Relaxed structures: CoPd

In CoPd, the spins of the Co atoms were started parallel, alternating in sign from one plane of Co to the next, or absent. Indices refer to the conventional cell of the ordered crystal (P4/mmm). On the cubic axes of the simpler crystal in which Co and Pd aren't told apart, (001) is of the type {100}, (100) is of the type {110} and (110) is of the type {100}. The atoms, the lattice and the sizes of the moments relaxed in each state.

CoPd (P4/mmm), spins ferromagnetic, unstable to distortion according to a learned potential, relaxed in PBE (GPAW):
{"group": "P4/mmm", "cell": {"a": 2.666, "c": 3.755}, "sites": [["Co", "1d", 0.5, 0.5, 0.5], ["Pd", "1a", 0, 0, 0]]}

CoPd (P4/mmm), spins alternating (001) planes, relaxed in PBE (GPAW):
{"group": "P4/mmm", "cell": {"a": 2.699, "c": 3.671}, "sites": [["Co", "1d", 0.5, 0.5, 0.5], ["Pd", "1a", 0, 0, 0]]}

CoPd (started in P4/mmm), spins alternating (100) planes, relaxed in PBE (GPAW):
{"group": "Pmmm", "cell": {"a": 2.694, "b": 2.708, "c": 3.669}, "sites": [["Co", "1h", 0.5, 0.5, 0.5], ["Pd", "1a", 0, 0, 0]]}

CoPd (P4/mmm), spins alternating (110) planes, relaxed in PBE (GPAW):
{"group": "P4/mmm", "cell": {"a": 2.693, "c": 3.661}, "sites": [["Co", "1d", 0.5, 0.5, 0.5], ["Pd", "1a", 0, 0, 0]]}

CoPd (P4/mmm), no spin, relaxed in PBE (GPAW):
{"group": "P4/mmm", "cell": {"a": 2.674, "c": 3.618}, "sites": [["Co", "1d", 0.5, 0.5, 0.5], ["Pd", "1a", 0, 0, 0]]}
